Relaxed structures: Hf3CuGa3

The amount of Ta in Hf3CuGa3 was varied, by putting it in place of one Hf atom (9-fold site) in cells of 28 and 14 atoms. In each cell the atoms and the lattice relaxed.

Hf3CuGa3 (C2/m), relaxed in PBEsol:
{"group": "C2/m", "cell": {"a": 9.909, "b": 3.948, "c": 12.948, "beta": 109.26}, "sites": [["Cu", "4i", 0.2375, 0.5, 0.39], ["Ga", "4i", 0.0235, 0.5, 0.2307], ["Ga", "4i", 0.1171, 0.5, 0.074], ["Ga", "4i", 0.1348, 0.5, 0.5443], ["Hf", "4i", 0.0232, 0, 0.3759], ["Hf", "4i", 0.1059, 0, 0.9209], ["Hf", "4i", 0.2399, 0, 0.2243]]}

Hf3CuGa3 (C2/m), relaxed in HSE06:
{"group": "C2/m", "cell": {"a": 10.036, "b": 3.996, "c": 13.06, "beta": 109.39}, "sites": [["Cu", "4i", 0.2377, 0.5, 0.3932], ["Ga", "4i", 0.025, 0.5, 0.2311], ["Ga", "4i", 0.1166, 0.5, 0.0739], ["Ga", "4i", 0.1329, 0.5, 0.5468], ["Hf", "4i", 0.0244, 0, 0.3757], ["Hf", "4i", 0.1062, 0, 0.9201], ["Hf", "4i", 0.2399, 0, 0.223]]}

Ta substituting for Hf (9-fold site) in Hf3CuGa3 (C2/m), 8.33% Ta, relaxed in r2SCAN:
28
Lattice="-4.9893 1.9656 -0.0005 4.9898 5.898 -0.001 -0.7041 -1.9636 -12.2797" pbc="T T T"
Ga 0.113 3.951 -11.37
Ga 0.133 -0.011 -11.344
Hf -2.117 1.966 -11.272
Hf 2.861 3.936 -11.33
Hf -4.254 -0.035 -9.471
Hf 0.744 2.006 -9.51
Ga -1.457 -0.037 -9.425
Ga -1.472 3.97 -9.427
Hf -2.082 1.96 -7.674
Ta 2.867 3.942 -7.672
Cu -0.006 -0.015 -7.481
Cu -0.029 3.953 -7.48
Ga 1.005 1.981 -6.712
Ga 1.02 5.888 -6.679
Ga -1.681 -0.029 -5.616
Ga -1.702 3.958 -5.623
Cu -0.677 1.97 -4.844
Cu -0.66 5.89 -4.802
Hf -3.58 1.968 -4.604
Hf 1.414 3.931 -4.625
Ga 0.733 1.976 -2.843
Hf -1.441 3.925 -2.773
Ga 0.748 5.888 -2.83
Hf 3.555 5.905 -2.768
Hf -3.587 1.971 -0.995
Hf 1.394 3.927 -0.956
Ga -0.841 1.974 -0.897
Ga -0.853 5.889 -0.913

Ta substituting for Hf (9-fold site) in Hf3CuGa3 (C2/m), 8.33% Ta, relaxed in PBEsol:
28
Lattice="-4.959 1.954 -0.0039 4.9596 5.8633 0.0025 -0.7085 -1.9521 -12.2176" pbc="T T T"
Ga 0.129 -0.012 -11.289
Ga 0.108 3.928 -11.314
Hf 2.835 3.913 -11.266
Hf -2.11 1.956 -11.217
Hf 0.729 1.991 -9.462
Hf -4.235 -0.032 -9.426
Ga -1.461 -0.036 -9.382
Ga -1.476 3.946 -9.384
Hf -2.078 1.948 -7.638
Ta 2.839 3.919 -7.633
Cu -0.011 -0.014 -7.454
Cu -0.031 3.929 -7.456
Ga 0.99 1.97 -6.671
Ga 1.003 5.853 -6.638
Ga -1.67 -0.028 -5.594
Ga -1.689 3.934 -5.602
Cu -0.677 1.959 -4.806
Cu -0.66 5.855 -4.766
Hf -3.559 1.956 -4.583
Hf 1.407 3.908 -4.597
Ga 0.734 1.964 -2.824
Hf -1.434 3.902 -2.761
Ga 0.75 5.854 -2.811
Hf 3.533 5.87 -2.753
Hf -3.567 1.959 -0.99
Ga -0.842 1.962 -0.892
Hf 1.385 3.904 -0.95
Ga -0.853 5.855 -0.907

Ta substituting for Hf (9-fold site) in Hf3CuGa3 (C2/m), 8.33% Ta, relaxed in HSE06:
28
Lattice="-5.0203 1.9768 -0.0022 5.0204 5.9307 0.0006 -0.7126 -1.9744 -12.3112" pbc="T T T"
Ga 0.13 -0.013 -11.372
Ga 0.107 3.976 -11.402
Hf 2.872 3.959 -11.36
Hf -2.137 1.976 -11.284
Hf -4.281 -0.04 -9.5
Hf 0.751 2.023 -9.547
Ga -1.467 -0.044 -9.446
Ga -1.481 3.999 -9.449
Hf -2.092 1.968 -7.701
Ta 2.885 3.967 -7.691
Cu -0.016 -0.017 -7.475
Cu -0.045 3.976 -7.475
Ga 1.028 1.996 -6.754
Ga 1.046 5.918 -6.715
Ga -1.71 -0.031 -5.611
Ga -1.737 3.982 -5.622
Cu -0.672 1.983 -4.885
Cu -0.654 5.922 -4.841
Hf -3.605 1.979 -4.61
Hf 1.416 3.953 -4.634
Ga 0.731 1.989 -2.853
Hf -1.452 3.947 -2.772
Ga 0.745 5.919 -2.84
Hf 3.574 5.937 -2.759
Hf -3.609 1.983 -1.015
Hf 1.404 3.948 -0.961
Ga -0.845 1.989 -0.893
Ga -0.86 5.919 -0.911

Ta substituting for Hf (9-fold site) in Hf3CuGa3 (C2/m), 16.7% Ta, relaxed in r2SCAN:
14
Lattice="0 -3.8998 0 -4.9876 1.9499 -0.0067 -0.7202 -1.9499 -12.266" pbc="T T T"
Ga -4.9 -1.95 -11.337
Hf -2.157 -1.95 -11.283
Hf -4.261 -3.9 -9.462
Ga -1.496 -3.9 -9.394
Ta -2.121 -1.95 -7.661
Cu -5.015 -1.95 -7.486
Ga -3.969 0 -6.696
Ga -1.688 -3.9 -5.643
Cu -0.651 -1.95 -4.834
Hf -3.549 -1.95 -4.616
Ga -4.256 0 -2.841
Hf -1.443 0 -2.777
Hf -3.596 -1.95 -0.98
Ga -0.852 -1.95 -0.899

Ta substituting for Hf (9-fold site) in Hf3CuGa3 (C2/m), 16.7% Ta, relaxed in PBEsol:
14
Lattice="0 -3.8762 0 -4.9594 1.9381 -0.0099 -0.724 -1.9381 -12.2088" pbc="T T T"
Ga -4.875 -1.938 -11.291
Hf -2.152 -1.938 -11.229
Hf -4.244 -3.876 -9.421
Ga -1.498 -3.876 -9.356
Ta -2.119 -1.938 -7.63
Cu -4.99 -1.938 -7.466
Ga -3.955 0 -6.661
Ga -1.678 -3.876 -5.622
Cu -0.651 -1.938 -4.799
Hf -3.529 -1.938 -4.593
Ga -4.226 0 -2.826
Hf -1.437 0 -2.767
Hf -3.576 -1.938 -0.976
Ga -0.852 -1.938 -0.895

Ta substituting for Hf (9-fold site) in Hf3CuGa3 (C2/m), 16.7% Ta, relaxed in HSE06:
14
Lattice="0 -3.9221 0 -5.0153 1.9611 -0.0094 -0.7308 -1.9611 -12.2927" pbc="T T T"
Ga -4.936 -1.961 -11.363
Hf -2.179 -1.961 -11.304
Hf -4.289 -3.922 -9.492
Ga -1.511 -3.922 -9.409
Ta -2.126 -1.961 -7.678
Cu -5.05 -1.961 -7.486
Ga -3.975 0 -6.734
Ga -1.717 -3.922 -5.644
Cu -0.648 -1.961 -4.872
Hf -3.573 -1.961 -4.62
Ga -4.289 0 -2.854
Hf -1.452 0 -2.771
Hf -3.619 -1.961 -0.994
Ga -0.859 -1.961 -0.896
